Relaxed structures: Cs2MoOCl5

In Cs2MoOCl5, every Cl atom was replaced by F, Br or I. Each began in the structure of Cs2MoOCl5, and the atoms and the lattice relaxed within its symmetry.

Cs2MoOI5 (I4mm), spin-polarized, not the ground state, relaxed in PBEsol:
{"group": "I4mm", "cell": {"a": 8.007, "c": 11.204}, "sites": [["Cs", "4b", 0, 0.5, 0.4995], ["I", "2a", 0, 0, 0.4941], ["I", "8c", 0.2418, 0.2418, 0.2486], ["Mo", "2a", 0, 0, 0.224], ["O", "2a", 0, 0, 0.0742]]}

Cs2MoOI5 (I4mm), spin-polarized, not the ground state, relaxed in r2SCAN:
{"group": "I4mm", "cell": {"a": 8.238, "c": 11.43}, "sites": [["Cs", "4b", 0, 0.5, 0.4986], ["I", "2a", 0, 0, 0.4927], ["I", "8c", 0.2384, 0.2384, 0.2474], ["Mo", "2a", 0, 0, 0.2262], ["O", "2a", 0, 0, 0.0801]]}

Cs2MoOBr5 (I4mm), held on the lattice of Cs2MoOCl5, spin-polarized, relaxed in HSE06:
{"group": "I4mm", "cell": {"a": 7.396, "c": 10.464}, "sites": [["Br", "2a", 0, 0, 0.4887], ["Br", "8c", 0.242, 0.242, 0.2505], ["Cs", "4b", 0, 0.5, 0.4996], ["Mo", "2a", 0, 0, 0.2273], ["O", "2a", 0, 0, 0.0686]]}

Cs2MoOBr5 (I4mm), held on the lattice of Cs2MoOCl5, spin-polarized, relaxed in PBEsol:
{"group": "I4mm", "cell": {"a": 7.165, "c": 10.185}, "sites": [["Br", "2a", 0, 0, 0.493], ["Br", "8c", 0.2479, 0.2479, 0.2516], ["Cs", "4b", 0, 0.5, 0.0006], ["Mo", "2a", 0, 0, 0.2256], ["O", "2a", 0, 0, 0.0599]]}

Cs2MoOBr5 (I4mm), held on the lattice of Cs2MoOCl5, spin-polarized, relaxed in r2SCAN:
{"group": "I4mm", "cell": {"a": 7.261, "c": 10.35}, "sites": [["Br", "2a", 0, 0, 0.4915], ["Br", "8c", 0.2467, 0.2467, 0.251], ["Cs", "4b", 0, 0.5, 0.0003], ["Mo", "2a", 0, 0, 0.2261], ["O", "2a", 0, 0, 0.0638]]}
